Computed properties of HgBiP (P3m1)

This crystal was modelled from HgSbP (P3m1) by replacing Sb by Bi.

Method
Structure relaxed by PBEsol in the program VASP. Relaxed separately: the machine-learned potential PET-OMAD-S.

Computing times, on virtual CPUs of a shared Intel Xeon server
Method | k-points | One run
PBEsol (VASP) | 12×12×8 | 72 s on 1 CPU
r2SCAN (VASP) | 12×12×8 | 4.5 min on 1 CPU
HSE06 (VASP) | 7×7×4 | 4.4 min on 16 CPUs
HSEsol (VASP) | 7×7×4 | 4.7 min on 16 CPUs
PET-OMAD-S | n/a | under 1 s on 1 CPU
One run is the wall time to compute the 3-atom cell from scratch, at fixed geometry with those k-points, plus any analysis of its bands, orbitals and charges, which differs between methods.

The formation energy's elemental references include orthorhombic P. The thermal expansion is from quasi-harmonic theory to first order, for the perfect crystal. Against 85 measured crystals, PBEsol's mean coefficient was typically 8% off in insulators and 12% in metals, mostly too low, and one time in ten a quarter off or more. The phonons were computed in supercells, with k-meshes of their own and a smearing of 0.3 eV. The learned potential's expansion is only a rough guide: typically 10% off PBEsol's, and at times a third or more. A metal's electrons add a small part, which the learned potential leaves out. The heat capacity is that of harmonic phonons and any free electrons at the static lattice, with the work of expansion. Against 97 measured crystals, PBEsol's heat capacity was typically 1.5% off, and one time in ten 5% or more.

Structure
The crystal is trigonal (P3m1). Its primitive cell in JSON:
{"lattice_angstrom": [[3.9641, 0.0, 0.0], [-1.982, 3.433, 0.0], [0.0, 0.0, 5.4647]], "species": ["P", "Bi", "Hg"], "fractional": [[0.6667, 0.3333, 0.6744], [0.3333, 0.6667, 0.3924], [0.0, 0.0, 0.9808]]}

Properties
Formation energy (eV/atom): PBEsol gives 0.116, PET-OMAD-S gives 0.091
Volume per atom (Å³): PBEsol gives 24.79, PET-OMAD-S gives 24.65
Mean linear thermal expansion coefficient at 300 K (10⁻⁶/K): PBEsol gives 21.3, PET-OMAD-S gives 27.2
Heat capacity at constant pressure at 300 K (J/(K·mol of atoms)): PBEsol gives 25.2, PET-OMAD-S gives 25.3

It has no band gap in PBEsol. r2SCAN in the program VASP disagrees on the volume per atom, giving 27.58 Å³.

Stability
At 0 K, PBEsol finds no imaginary vibration at the zone centre. In PBEsol it is unstable against its elements.